Relaxed structures: Fe4PtPd

In Fe4PtPd, one Fe atom in 16 was replaced by Cr, Mn or Au. All runs used one cell of 24 atoms, in which the atoms and the lattice relaxed.

Fe4PtPd (F-43m), spin-polarized, relaxed in r2SCAN:
{"group": "F-43m", "cell": {"a": 6.785}, "sites": [["Fe", "16e", 0.1248, 0.1248, 0.3752], ["Pd", "4a", 0, 0, 0], ["Pt", "4d", 0.25, 0.25, 0.75]]}

Fe4PtPd (F-43m), spin-polarized, relaxed in HSE06 (doubtful):
{"group": "F-43m", "cell": {"a": 6.842}, "sites": [["Fe", "16e", 0.1246, 0.1246, 0.3754], ["Pd", "4a", 0, 0, 0], ["Pt", "4d", 0.25, 0.25, 0.75]]}

Cr substituting for Fe in Fe4PtPd (F-43m), 1 in 16, spin-polarized, relaxed in PBEsol (doubtful):
{"group": "R3m", "cell": {"a": 9.422, "c": 11.532}, "sites": [["Cr", "3a", 0, 0, 0.6257], ["Fe", "9b", 0.0002, 0.5001, 0.625], ["Fe", "9b", 0.0834, 0.1668, 0.7896], ["Fe", "9b", 0.1672, 0.0836, 0.4604], ["Fe", "18c", 0.0002, 0.25, 0.1249], ["Pd", "3a", 0, 0, 0.9992], ["Pd", "9b", 0.0016, 0.5008, 0.0004], ["Pt", "3a", 0, 0, 0.2508], ["Pt", "9b", 0.167, 0.3339, 0.5828]]}

Cr substituting for Fe in Fe4PtPd (F-43m), 1 in 16, spin-polarized, relaxed in r2SCAN (doubtful):
{"group": "R3m", "cell": {"a": 9.591, "c": 11.77}, "sites": [["Cr", "3a", 0, 0, 0.6251], ["Fe", "9b", 0.0007, 0.5004, 0.6249], ["Fe", "9b", 0.084, 0.168, 0.7917], ["Fe", "9b", 0.1677, 0.0838, 0.4578], ["Fe", "18c", 0.0836, 0.4168, 0.7919], ["Pd", "3a", 0, 0, 0.9997], ["Pd", "9b", 0.0017, 0.5009, 0.0007], ["Pt", "3a", 0, 0, 0.2503], ["Pt", "9b", 0.1674, 0.3348, 0.5827]]}

Mn substituting for Fe in Fe4PtPd (F-43m), 1 in 16, spin-polarized, relaxed in PBEsol:
{"group": "R3m", "cell": {"a": 9.408, "c": 11.53}, "sites": [["Fe", "9b", 0.0828, 0.1657, 0.7911], ["Fe", "9b", 0.1663, 0.0831, 0.459], ["Fe", "9b", 0.1668, 0.3336, 0.9586], ["Fe", "18c", 0.0003, 0.2505, 0.1248], ["Mn", "3a", 0, 0, 0.6253], ["Pd", "3a", 0, 0, 0.0001], ["Pd", "9b", 0.0004, 0.5002, 0], ["Pt", "3a", 0, 0, 0.2499], ["Pt", "9b", 0, 0.5, 0.2499]]}

Mn substituting for Fe in Fe4PtPd (F-43m), 1 in 16, spin-polarized, relaxed in r2SCAN (doubtful):
{"group": "R3m", "cell": {"a": 9.588, "c": 11.865}, "sites": [["Fe", "9b", 0, 0.5, 0.6247], ["Fe", "9b", 0.0839, 0.1678, 0.7962], ["Fe", "9b", 0.167, 0.0835, 0.4539], ["Fe", "18c", 0.0831, 0.4161, 0.7918], ["Mn", "3a", 0, 0, 0.6247], ["Pd", "3a", 0, 0, 0.0017], ["Pd", "9b", 0.1672, 0.3344, 0.3335], ["Pt", "3a", 0, 0, 0.2483], ["Pt", "9b", 0.0011, 0.5005, 0.2499]]}

Mn substituting for Fe in Fe4PtPd (F-43m), 1 in 16, spin-polarized, relaxed in HSE06 (doubtful):
{"group": "R3m", "cell": {"a": 9.666, "c": 12.027}, "sites": [["Fe", "9b", 0.0012, 0.5006, 0.6247], ["Fe", "9b", 0.0844, 0.1688, 0.7979], ["Fe", "9b", 0.1676, 0.0838, 0.4513], ["Fe", "18c", 0.0832, 0.4162, 0.7922], ["Mn", "3a", 0, 0, 0.6244], ["Pd", "3a", 0, 0, 0.0016], ["Pd", "9b", 0.1678, 0.3356, 0.3343], ["Pt", "3a", 0, 0, 0.2487], ["Pt", "9b", 0.002, 0.501, 0.2491]]}

Au substituting for Fe in Fe4PtPd (F-43m), 1 in 16, spin-polarized, relaxed in PBEsol:
{"group": "R3m", "cell": {"a": 9.469, "c": 11.747}, "sites": [["Au", "3a", 0, 0, 0.6259], ["Fe", "9b", 0.085, 0.1699, 0.7993], ["Fe", "9b", 0.167, 0.334, 0.9584], ["Fe", "9b", 0.17, 0.085, 0.4518], ["Fe", "18c", 0.0001, 0.2497, 0.1248], ["Pd", "3a", 0, 0, 0.0037], ["Pd", "9b", 0.006, 0.503, 0.0009], ["Pt", "3a", 0, 0, 0.2477], ["Pt", "9b", 0.1707, 0.3414, 0.581]]}

Au substituting for Fe in Fe4PtPd (F-43m), 1 in 16, spin-polarized, relaxed in r2SCAN:
{"group": "R3m", "cell": {"a": 9.648, "c": 11.911}, "sites": [["Au", "3a", 0, 0, 0.6261], ["Fe", "9b", 0.0854, 0.1708, 0.798], ["Fe", "9b", 0.1671, 0.3341, 0.9581], ["Fe", "9b", 0.17, 0.085, 0.4533], ["Fe", "18c", 0.0842, 0.4173, 0.7914], ["Pd", "3a", 0, 0, 0.0029], ["Pd", "9b", 0.007, 0.5035, 0.0011], ["Pt", "3a", 0, 0, 0.2487], ["Pt", "9b", 0.1714, 0.3428, 0.5807]]}

Au substituting for Fe in Fe4PtPd (F-43m), 1 in 16, spin-polarized, relaxed in HSE06:
{"group": "R3m", "cell": {"a": 9.741, "c": 12.021}, "sites": [["Au", "3a", 0, 0, 0.6253], ["Fe", "9b", 0.0007, 0.5003, 0.6248], ["Fe", "9b", 0.0856, 0.1711, 0.7978], ["Fe", "9b", 0.1703, 0.0851, 0.452], ["Fe", "18c", 0.0831, 0.4161, 0.7921], ["Pd", "3a", 0, 0, 0.0028], ["Pd", "9b", 0.0052, 0.5026, 0.0009], ["Pt", "3a", 0, 0, 0.2487], ["Pt", "9b", 0.1705, 0.3411, 0.5814]]}
